CeRhHg2In3 (P-4m2)

This crystal was derived from CeRhCd2In3 (P-4m2; itself made from CeRhIn5 by substitution) by replacing Cd by Hg.

How was it computed?
The geometry is from PBEsol (VASP, 500 eV cutoff) under symmetry constraints. Single-point runs followed with revTPSS (VASP). Values from the machine-learned potential MACE-MPA-0 follow a separate relaxation.

Computing times, on virtual CPUs of a shared server
Method | k-points | One run
PBEsol (VASP) | 9×9×5 | 3 min on 6 CPUs
revTPSS (VASP) | 9×9×5 | 31 min on 8 CPUs
MACE-MPA-0 | n/a | under 1 s on 1 CPU
One run is the wall time to compute the 7-atom cell from scratch, at fixed geometry with those k-points, plus any analysis of its bands, orbitals and charges, which differs between methods.

The density of states is a broadened average over interpolated bands, and can be 20% or more from the value at the Fermi level itself. The spins were started parallel, and another order may lie lower.

Where are the atoms?
data_CeRhHg2In3
_symmetry_space_group_name_H-M 'P-4m2'
_symmetry_Int_Tables_number 115
_cell_length_a 4.642
_cell_length_b 4.642
_cell_length_c 7.398
_cell_angle_alpha 90
_cell_angle_beta 90
_cell_angle_gamma 90
loop_
_atom_site_label
_atom_site_fract_x
_atom_site_fract_y
_atom_site_fract_z
Rh1 0 0 0.5
Hg1 0.5 0 0.2882
In1 0.5 0.5 0
In2 0 0.5 0.315
Ce1 0 0 0

What does the calculation predict?
Formation energy (eV/atom): PBEsol gives −0.349, MACE-MPA-0 gives −0.328
Spin moment per atom (μB): PBEsol gives 0.10, revTPSS gives 0.12
Volume per atom (Å³): PBEsol gives 22.77, MACE-MPA-0 gives 24.12
Bulk modulus (GPa): MACE-MPA-0 gives 59
Density of states at E_F (states/eV per atom): PBEsol gives 1.17, revTPSS gives 0.94

It has no band gap in PBEsol, and the states at the Fermi level are mainly Ce f. Local-orbital PBEsol in the program CP2K has no result, as it didn't converge within the allowed steps.

What is known of its stability?
At 0 K, MACE-MPA-0 finds a vibration that is very soft or unstable.